Relaxed structures: Na3Bi

In Na3Bi, one Bi atom in 8 was replaced by Ge, Sb or Te. All runs used one cell of 32 atoms, in which the atoms and the lattice relaxed.

Na3Bi (Fm-3m), relaxed in PBE+D3 (SIESTA):
{"group": "Fm-3m", "cell": {"a": 7.606}, "sites": [["Bi", "4a", 0, 0, 0], ["Na", "4b", 0, 0, 0.5], ["Na", "8c", 0.25, 0.25, 0.25]]}

Ge substituting for Bi in Na3Bi (Fm-3m), 1 in 8, spin-polarized, relaxed in PBEsol (VASP):
{"group": "Fm-3m", "cell": {"a": 15.139}, "sites": [["Bi", "4b", 0, 0, 0.5], ["Bi", "24d", 0, 0.25, 0.25], ["Ge", "4a", 0, 0, 0], ["Na", "8c", 0.25, 0.25, 0.25], ["Na", "24e", 0, 0, 0.2527], ["Na", "32f", 0.1214, 0.1214, 0.1214], ["Na", "32f", 0.1258, 0.1258, 0.3742]]}

Ge substituting for Bi in Na3Bi (Fm-3m), 1 in 8, spin-polarized, relaxed in PBE+D3 (SIESTA):
{"group": "Fm-3m", "cell": {"a": 15.135}, "sites": [["Bi", "4b", 0, 0, 0.5], ["Bi", "24d", 0, 0.25, 0.25], ["Ge", "4a", 0, 0, 0], ["Na", "8c", 0.25, 0.25, 0.25], ["Na", "24e", 0, 0, 0.2506], ["Na", "32f", 0.121, 0.121, 0.121], ["Na", "32f", 0.1253, 0.1253, 0.3747]]}

Sb substituting for Bi in Na3Bi (Fm-3m), 1 in 8, relaxed in PBEsol (VASP):
{"group": "Fm-3m", "cell": {"a": 15.165}, "sites": [["Bi", "4b", 0, 0, 0.5], ["Bi", "24d", 0, 0.25, 0.25], ["Na", "8c", 0.25, 0.25, 0.25], ["Na", "24e", 0, 0, 0.2512], ["Na", "32f", 0.1237, 0.1237, 0.1237], ["Na", "32f", 0.1254, 0.1254, 0.3746], ["Sb", "4a", 0, 0, 0]]}

Sb substituting for Bi in Na3Bi (Fm-3m), 1 in 8, relaxed in PBE+D3 (SIESTA):
{"group": "Fm-3m", "cell": {"a": 15.169}, "sites": [["Bi", "4b", 0, 0, 0.5], ["Bi", "24d", 0, 0.25, 0.25], ["Na", "8c", 0.25, 0.25, 0.25], ["Na", "24e", 0, 0, 0.2505], ["Na", "32f", 0.1239, 0.1239, 0.1239], ["Na", "32f", 0.1251, 0.1251, 0.3749], ["Sb", "4a", 0, 0, 0]]}

Te substituting for Bi in Na3Bi (Fm-3m), 1 in 8, relaxed in PBEsol (VASP):
{"group": "Fm-3m", "cell": {"a": 15.242}, "sites": [["Bi", "4b", 0, 0, 0.5], ["Bi", "24d", 0, 0.25, 0.25], ["Na", "8c", 0.25, 0.25, 0.25], ["Na", "24e", 0, 0, 0.2607], ["Na", "32f", 0.1248, 0.1248, 0.1248], ["Na", "32f", 0.1265, 0.1265, 0.3735], ["Te", "4a", 0, 0, 0]]}

Te substituting for Bi in Na3Bi (Fm-3m), 1 in 8, relaxed in PBE+D3 (SIESTA):
{"group": "Fm-3m", "cell": {"a": 15.26}, "sites": [["Bi", "4b", 0, 0, 0.5], ["Bi", "24d", 0, 0.25, 0.25], ["Na", "8c", 0.25, 0.25, 0.25], ["Na", "24e", 0, 0, 0.2603], ["Na", "32f", 0.125, 0.125, 0.125], ["Na", "32f", 0.1262, 0.1262, 0.3738], ["Te", "4a", 0, 0, 0]]}
